HfTi5O6 (P-6)

The starting structure is that of TiO (P-62m), with 1/6 of the Ti replaced by Hf in one ordered arrangement.

PBEsol: plane-wave DFT (VASP), gave the structure
PET-OMat-S: machine-learned potential, relaxed for itself
LAK: meta-GGA DFT (VASP), at the PBEsol geometry

Computing times, on virtual CPUs of a shared server
Method | k-points | One run
PBEsol (VASP) | 7×7×5 | 2.9 min on 1 CPU
LAK (VASP) | 7×7×5 | 1.9 min on 4 CPUs
PET-OMat-S | n/a | under 1 s on 1 CPU
One run is the wall time to compute the 12-atom cell from scratch, at fixed geometry with those k-points, plus any analysis of its bands, orbitals and charges, which differs between methods.

The density of states is a broadened average over interpolated bands, and can be 20% or more from the value at the Fermi level itself.

The crystal is hexagonal, P-6 (No. 174), with a = 5.010 Å, c = 5.794 Å. Its sites are O 6l (0.0029, 0.3958, 0.255); Ti 1c (1/3, 2/3, 0), 2g (0, 0, 0.249), 1f (2/3, 1/3, 1/2), 1d (1/3, 2/3, 1/2); Hf 1e (2/3, 1/3, 0).

At 0 K, PET-OMat-S finds no imaginary vibration in a supercell of 48 atoms.

Property | Method and value
Formation energy (eV/atom) | PBEsol gives −2.737
Volume per atom (Å³) | PBEsol gives 10.50, PET-OMat-S gives 10.87
Bulk modulus (GPa) | PET-OMat-S gives 215
Density of states within 0.4 eV of E_F (states/eV per atom) | PBEsol gives 0.18, LAK gives 0.11

It has no band gap in PBEsol, and the states at the Fermi level are mainly Ti d.